Relaxed structures: Ca2CrN3

In Ca2CrN3, every N atom was replaced by P or As. Each began in the structure of Ca2CrN3, and the atoms and the lattice relaxed within its symmetry.

Ca2CrN3 (P-1), relaxed in PBEsol (our DFT code):
{"group": "P-1", "cell": {"a": 5.479, "b": 5.66, "c": 6.264, "alpha": 72.62, "beta": 67.88, "gamma": 63.9}, "sites": [["Ca", "2i", 0.0895, 0.1852, 0.1756], ["Ca", "2i", 0.3451, 0.5514, 0.3009], ["Cr", "2i", 0.3537, 0.0598, 0.6889], ["N", "2i", 0.1052, 0.3672, 0.7474], ["N", "2i", 0.3089, 0.8981, 0.4931], ["N", "2i", 0.4066, 0.8286, 0.9269]]}

Ca2CrN3 (P-1), relaxed in GAM (VASP):
{"group": "P-1", "cell": {"a": 5.693, "b": 5.798, "c": 6.361, "alpha": 72.03, "beta": 67.04, "gamma": 62.78}, "sites": [["Ca", "2i", 0.0929, 0.1871, 0.1772], ["Ca", "2i", 0.3414, 0.5506, 0.301], ["Cr", "2i", 0.3551, 0.0578, 0.6894], ["N", "2i", 0.1032, 0.3613, 0.7476], ["N", "2i", 0.315, 0.8936, 0.4952], ["N", "2i", 0.4128, 0.8292, 0.9246]]}

Ca2CrN3 (P-1), relaxed in HISS (our DFT code):
{"group": "P-1", "cell": {"a": 5.53, "b": 5.676, "c": 6.267, "alpha": 72.59, "beta": 67.73, "gamma": 63.59}, "sites": [["Ca", "2i", 0.0881, 0.1869, 0.1741], ["Ca", "2i", 0.3415, 0.5534, 0.3019], ["Cr", "2i", 0.3558, 0.0581, 0.6876], ["N", "2i", 0.1116, 0.362, 0.7442], ["N", "2i", 0.3115, 0.9017, 0.4917], ["N", "2i", 0.4056, 0.8311, 0.9214]]}

Ca2CrN3 (P-1), relaxed in LDA (CP2K):
{"group": "P-1", "cell": {"a": 5.417, "b": 5.617, "c": 6.22, "alpha": 72.69, "beta": 68.06, "gamma": 64.12}, "sites": [["Ca", "2i", 0.0888, 0.1848, 0.1747], ["Ca", "2i", 0.3464, 0.5508, 0.301], ["Cr", "2i", 0.3531, 0.0603, 0.6885], ["N", "2i", 0.1067, 0.3691, 0.7469], ["N", "2i", 0.3079, 0.8991, 0.4922], ["N", "2i", 0.4046, 0.828, 0.9273]]}

Ca2CrP3 (P-1), unstable to distortion according to a learned potential, relaxed in HSE06 (our DFT code):
{"group": "P-1", "cell": {"a": 6.042, "b": 6.201, "c": 7.445, "alpha": 95.67, "beta": 109.53, "gamma": 107.88}, "sites": [["Ca", "2i", 0.2829, 0.8202, 0.1391], ["Ca", "2i", 0.293, 0.5105, 0.675], ["Cr", "2i", 0.038, 0.9647, 0.6851], ["P", "2i", 0.1552, 0.3441, 0.2246], ["P", "2i", 0.2302, 0.8966, 0.5014], ["P", "2i", 0.2839, 0.2174, 0.9608]]}

Ca2CrAs3 (P-1), relaxed in GAM (VASP) (doubtful: it relaxed to a cell whose proportions differ from the given one's by over 8%):
{"group": "P-1", "cell": {"a": 6.401, "b": 6.585, "c": 8.002, "alpha": 72.99, "beta": 68.48, "gamma": 71.1}, "sites": [["As", "2i", 0.1225, 0.3832, 0.736], ["As", "2i", 0.2626, 0.9034, 0.496], ["As", "2i", 0.3736, 0.8039, 0.9424], ["Ca", "2i", 0.1036, 0.1765, 0.1325], ["Ca", "2i", 0.3872, 0.5085, 0.3155], ["Cr", "2i", 0.3695, 0.0508, 0.6755]]}

Ca2CrAs3 (P-1), relaxed in r2SCAN (our DFT code):
{"group": "P-1", "cell": {"a": 6.246, "b": 6.492, "c": 7.946, "alpha": 72.72, "beta": 68.52, "gamma": 70.88}, "sites": [["As", "2i", 0.1197, 0.3826, 0.7382], ["As", "2i", 0.2599, 0.9035, 0.496], ["As", "2i", 0.3746, 0.7994, 0.9426], ["Ca", "2i", 0.1084, 0.1747, 0.1338], ["Ca", "2i", 0.3764, 0.5137, 0.3162], ["Cr", "2i", 0.3668, 0.0494, 0.6779]]}

Ca2CrAs3 (P-1), relaxed in LDA (CP2K):
{"group": "P-1", "cell": {"a": 6.019, "b": 6.094, "c": 7.864, "alpha": 96.76, "beta": 111.12, "gamma": 106.09}, "sites": [["As", "2i", 0.1529, 0.3729, 0.2518], ["As", "2i", 0.2506, 0.895, 0.4934], ["As", "2i", 0.3054, 0.2235, 0.9562], ["Ca", "2i", 0.2597, 0.8261, 0.127], ["Ca", "2i", 0.2945, 0.503, 0.6752], ["Cr", "2i", 0.0489, 0.958, 0.6807]]}
